Relaxed structures: Cd2Zn2STe2Se

In Cd2Zn2STe2Se, every Cd atom was replaced by Mg, Hg or Pb. Each began in the structure of Cd2Zn2STe2Se, and the atoms and the lattice relaxed within its symmetry.

Cd2Zn2STe2Se (Pm), relaxed in r2SCAN (our DFT code):
{"group": "Pm", "cell": {"a": 7.444, "b": 4.274, "c": 7.445, "beta": 110.4}, "sites": [["Cd", "1b", 0.4976, 0.5, 0.5225], ["Cd", "1b", 0.993, 0.5, 0.9805], ["S", "1a", 0.364, 0, 0.6377], ["Se", "1b", 0.8853, 0.5, 0.6068], ["Te", "1a", 0.8654, 0, 0.1375], ["Te", "1b", 0.3872, 0.5, 0.1193], ["Zn", "1a", 0.0181, 0, 0.5196], ["Zn", "1a", 0.4895, 0, 0.9761]]}

Cd2Zn2STe2Se (Pm), relaxed in BEEF-vdW (VASP):
{"group": "Pm", "cell": {"a": 7.574, "b": 4.358, "c": 7.581, "beta": 110.32}, "sites": [["Cd", "1b", 0.0192, 0.5, 0.0067], ["Cd", "1b", 0.4789, 0.5, 0.5039], ["S", "1a", 0.3615, 0, 0.6361], ["Se", "1b", 0.3932, 0.5, 0.1154], ["Te", "1a", 0.8628, 0, 0.1339], ["Te", "1b", 0.8812, 0.5, 0.6132], ["Zn", "1a", 0.0227, 0, 0.5091], ["Zn", "1a", 0.4806, 0, 0.9818]]}

Mg2Zn2STe2Se (Pm), relaxed in r2SCAN (our DFT code):
{"group": "Pm", "cell": {"a": 7.343, "b": 4.223, "c": 7.353, "beta": 110.07}, "sites": [["Mg", "1b", 0.4957, 0.5, 0.53], ["Mg", "1b", 0.9962, 0.5, 0.9752], ["S", "1a", 0.3667, 0, 0.6334], ["Se", "1b", 0.8779, 0.5, 0.6097], ["Te", "1a", 0.8714, 0, 0.1318], ["Te", "1b", 0.3864, 0.5, 0.1263], ["Zn", "1a", 0.0149, 0, 0.5162], ["Zn", "1a", 0.4908, 0, 0.9776]]}

Mg2Zn2STe2Se (Pm), relaxed in PBEsol (our DFT code):
{"group": "Pm", "cell": {"a": 7.309, "b": 4.197, "c": 7.32, "beta": 110.28}, "sites": [["Mg", "1b", 0.495, 0.5, 0.5319], ["Mg", "1b", 0.9967, 0.5, 0.9735], ["S", "1a", 0.3651, 0, 0.6349], ["Se", "1b", 0.8776, 0.5, 0.6061], ["Te", "1a", 0.8713, 0, 0.1319], ["Te", "1b", 0.3882, 0.5, 0.1275], ["Zn", "1a", 0.015, 0, 0.5161], ["Zn", "1a", 0.491, 0, 0.9781]]}

Mg2Zn2STe2Se (Pm), relaxed in r2SCAN+SOC (our DFT code):
{"group": "Pm", "cell": {"a": 7.343, "b": 4.223, "c": 7.354, "beta": 110.06}, "sites": [["Mg", "1b", 0.4957, 0.5, 0.53], ["Mg", "1b", 0.9962, 0.5, 0.9751], ["S", "1a", 0.3667, 0, 0.6333], ["Se", "1b", 0.878, 0.5, 0.6097], ["Te", "1a", 0.8714, 0, 0.1318], ["Te", "1b", 0.3864, 0.5, 0.1263], ["Zn", "1a", 0.0149, 0, 0.5162], ["Zn", "1a", 0.4907, 0, 0.9774]]}

Mg2Zn2STe2Se (Pm), relaxed in HSE06 (our DFT code):
{"group": "Pm", "cell": {"a": 7.359, "b": 4.233, "c": 7.373, "beta": 109.99}, "sites": [["Mg", "1b", 0.4957, 0.5, 0.5292], ["Mg", "1b", 0.9962, 0.5, 0.9759], ["S", "1a", 0.3677, 0, 0.6323], ["Se", "1b", 0.8775, 0.5, 0.6108], ["Te", "1a", 0.8716, 0, 0.1317], ["Te", "1b", 0.3858, 0.5, 0.1266], ["Zn", "1a", 0.0149, 0, 0.5165], ["Zn", "1a", 0.4906, 0, 0.977]]}

Hg2Zn2STe2Se (Pm), relaxed in r2SCAN (our DFT code):
{"group": "Pm", "cell": {"a": 7.466, "b": 4.284, "c": 7.471, "beta": 110.4}, "sites": [["Hg", "1b", 0.017, 0.5, 0.0121], ["Hg", "1b", 0.4878, 0.5, 0.5044], ["S", "1a", 0.3604, 0, 0.6348], ["Se", "1b", 0.3919, 0.5, 0.1106], ["Te", "1a", 0.8569, 0, 0.136], ["Te", "1b", 0.8867, 0.5, 0.6159], ["Zn", "1a", 0.0254, 0, 0.5092], ["Zn", "1a", 0.4739, 0, 0.9771]]}

Hg2Zn2STe2Se (Pm), relaxed in PBEsol (our DFT code):
{"group": "Pm", "cell": {"a": 7.396, "b": 4.252, "c": 7.4, "beta": 110.15}, "sites": [["Hg", "1b", 0.0158, 0.5, 0.0112], ["Hg", "1b", 0.4867, 0.5, 0.5034], ["S", "1a", 0.3625, 0, 0.634], ["Se", "1b", 0.3913, 0.5, 0.1114], ["Te", "1a", 0.8563, 0, 0.1369], ["Te", "1b", 0.8866, 0.5, 0.6157], ["Zn", "1a", 0.027, 0, 0.5103], ["Zn", "1a", 0.4738, 0, 0.9771]]}

Hg2Zn2STe2Se (Pm), relaxed in r2SCAN+SOC (our DFT code):
{"group": "Pm", "cell": {"a": 7.445, "b": 4.282, "c": 7.446, "beta": 110.21}, "sites": [["Hg", "1b", 0.4961, 0.5, 0.5125], ["Hg", "1b", 0.9882, 0.5, 0.9837], ["S", "1a", 0.3657, 0, 0.6385], ["Se", "1b", 0.8889, 0.5, 0.609], ["Te", "1a", 0.8643, 0, 0.1426], ["Te", "1b", 0.3839, 0.5, 0.1138], ["Zn", "1a", 0.0225, 0, 0.526], ["Zn", "1a", 0.4903, 0, 0.9739]]}

Hg2Zn2STe2Se (Pm), relaxed in HSE06 (our DFT code):
{"group": "Pm", "cell": {"a": 7.447, "b": 4.313, "c": 7.459, "beta": 109.9}, "sites": [["Hg", "1b", 0.0141, 0.5, 0.0123], ["Hg", "1b", 0.4896, 0.5, 0.5028], ["S", "1a", 0.3629, 0, 0.6328], ["Se", "1b", 0.3891, 0.5, 0.1117], ["Te", "1a", 0.8575, 0, 0.1356], ["Te", "1b", 0.8865, 0.5, 0.6172], ["Zn", "1a", 0.0254, 0, 0.5095], ["Zn", "1a", 0.4749, 0, 0.9781]]}

Pb2Zn2STe2Se (Pm), relaxed in r2SCAN (our DFT code):
{"group": "Pm", "cell": {"a": 6.928, "b": 4.324, "c": 8.288, "beta": 109.32}, "sites": [["Pb", "1b", 0.0361, 0.5, 0.9429], ["Pb", "1b", 0.056, 0.5, 0.4665], ["S", "1a", 0.2711, 0, 0.6891], ["Se", "1b", 0.7028, 0.5, 0.5836], ["Te", "1a", 0.2532, 0, 0.207], ["Te", "1b", 0.6927, 0.5, 0.083], ["Zn", "1a", 0.4739, 0, 0.9821], ["Zn", "1a", 0.5143, 0, 0.5457]]}

Pb2Zn2STe2Se (Pm), relaxed in PBEsol (our DFT code):
{"group": "Pm", "cell": {"a": 6.738, "b": 4.295, "c": 8.134, "beta": 108.42}, "sites": [["Pb", "1b", 0.047, 0.5, 0.9317], ["Pb", "1b", 0.0608, 0.5, 0.4538], ["S", "1a", 0.2599, 0, 0.6949], ["Se", "1b", 0.7042, 0.5, 0.5857], ["Te", "1a", 0.2457, 0, 0.2141], ["Te", "1b", 0.6951, 0.5, 0.0831], ["Zn", "1a", 0.4741, 0, 0.9843], ["Zn", "1a", 0.5134, 0, 0.5523]]}

Pb2Zn2STe2Se (Pm), relaxed in BEEF-vdW (VASP):
{"group": "Pm", "cell": {"a": 7.071, "b": 4.393, "c": 8.421, "beta": 109.29}, "sites": [["Pb", "1b", 0.0316, 0.5, 0.9435], ["Pb", "1b", 0.0574, 0.5, 0.4639], ["S", "1a", 0.2718, 0, 0.6871], ["Se", "1b", 0.707, 0.5, 0.5841], ["Te", "1a", 0.2499, 0, 0.2068], ["Te", "1b", 0.6908, 0.5, 0.0853], ["Zn", "1a", 0.4734, 0, 0.9802], ["Zn", "1a", 0.518, 0, 0.5491]]}

Pb2Zn2STe2Se (Pm), relaxed in r2SCAN+SOC (our DFT code):
{"group": "Pm", "cell": {"a": 6.945, "b": 4.318, "c": 8.319, "beta": 109.41}, "sites": [["Pb", "1b", 0.0351, 0.5, 0.947], ["Pb", "1b", 0.0534, 0.5, 0.4706], ["S", "1a", 0.2732, 0, 0.6874], ["Se", "1b", 0.7026, 0.5, 0.5836], ["Te", "1a", 0.2566, 0, 0.2053], ["Te", "1b", 0.6925, 0.5, 0.0833], ["Zn", "1a", 0.4729, 0, 0.9799], ["Zn", "1a", 0.5137, 0, 0.543]]}

Pb2Zn2STe2Se (Pm), relaxed in HSE06 (our DFT code):
{"group": "Pm", "cell": {"a": 6.929, "b": 4.346, "c": 8.313, "beta": 109.41}, "sites": [["Pb", "1b", 0.035, 0.5, 0.9457], ["Pb", "1b", 0.057, 0.5, 0.4673], ["S", "1a", 0.2698, 0, 0.6868], ["Se", "1b", 0.7055, 0.5, 0.5841], ["Te", "1a", 0.251, 0, 0.2059], ["Te", "1b", 0.6926, 0.5, 0.0844], ["Zn", "1a", 0.4734, 0, 0.981], ["Zn", "1a", 0.5158, 0, 0.5448]]}

Pb2Zn2STe2Se (Pm), relaxed in LDA (CP2K):
{"group": "Pm", "cell": {"a": 6.711, "b": 4.247, "c": 8.108, "beta": 108.94}, "sites": [["Pb", "1b", 0.0409, 0.5, 0.9392], ["Pb", "1b", 0.0576, 0.5, 0.4604], ["S", "1a", 0.2639, 0, 0.6891], ["Se", "1b", 0.7087, 0.5, 0.5871], ["Te", "1a", 0.2486, 0, 0.2105], ["Te", "1b", 0.6945, 0.5, 0.0842], ["Zn", "1a", 0.4704, 0, 0.981], ["Zn", "1a", 0.5154, 0, 0.5485]]}

Mg2Zn2STe2Se (Pm), held on the lattice of Cd2Zn2STe2Se, relaxed in r2SCAN (our DFT code):
{"group": "Pm", "cell": {"a": 7.444, "b": 4.274, "c": 7.445, "beta": 110.4}, "sites": [["Mg", "1b", 0.4954, 0.5, 0.5287], ["Mg", "1b", 0.9963, 0.5, 0.9768], ["S", "1a", 0.3669, 0, 0.6334], ["Se", "1b", 0.8789, 0.5, 0.6114], ["Te", "1a", 0.871, 0, 0.1317], ["Te", "1b", 0.3862, 0.5, 0.1242], ["Zn", "1a", 0.0146, 0, 0.5163], ["Zn", "1a", 0.4907, 0, 0.9775]]}

Mg2Zn2STe2Se (Pm), held on the lattice of Cd2Zn2STe2Se, relaxed in PBEsol (our DFT code):
{"group": "Pm", "cell": {"a": 7.375, "b": 4.24, "c": 7.378, "beta": 110.28}, "sites": [["Mg", "1b", 0.495, 0.5, 0.5305], ["Mg", "1b", 0.9965, 0.5, 0.9752], ["S", "1a", 0.3654, 0, 0.6346], ["Se", "1b", 0.8787, 0.5, 0.6079], ["Te", "1a", 0.8707, 0, 0.1322], ["Te", "1b", 0.3878, 0.5, 0.1255], ["Zn", "1a", 0.0151, 0, 0.5165], ["Zn", "1a", 0.4908, 0, 0.9777]]}

Mg2Zn2STe2Se (Pm), held on the lattice of Cd2Zn2STe2Se, relaxed in r2SCAN+SOC (our DFT code):
{"group": "Pm", "cell": {"a": 7.443, "b": 4.274, "c": 7.445, "beta": 110.4}, "sites": [["Mg", "1b", 0.4954, 0.5, 0.5286], ["Mg", "1b", 0.9963, 0.5, 0.9769], ["S", "1a", 0.3669, 0, 0.6333], ["Se", "1b", 0.8789, 0.5, 0.6115], ["Te", "1a", 0.871, 0, 0.1319], ["Te", "1b", 0.3862, 0.5, 0.1242], ["Zn", "1a", 0.0146, 0, 0.5165], ["Zn", "1a", 0.4907, 0, 0.9772]]}

Mg2Zn2STe2Se (Pm), held on the lattice of Cd2Zn2STe2Se, relaxed in HSE06 (our DFT code):
{"group": "Pm", "cell": {"a": 7.461, "b": 4.289, "c": 7.468, "beta": 110.21}, "sites": [["Mg", "1b", 0.4955, 0.5, 0.5278], ["Mg", "1b", 0.9962, 0.5, 0.9776], ["S", "1a", 0.368, 0, 0.6324], ["Se", "1b", 0.8785, 0.5, 0.6127], ["Te", "1a", 0.8712, 0, 0.1316], ["Te", "1b", 0.3855, 0.5, 0.1245], ["Zn", "1a", 0.0145, 0, 0.5166], ["Zn", "1a", 0.4906, 0, 0.9768]]}
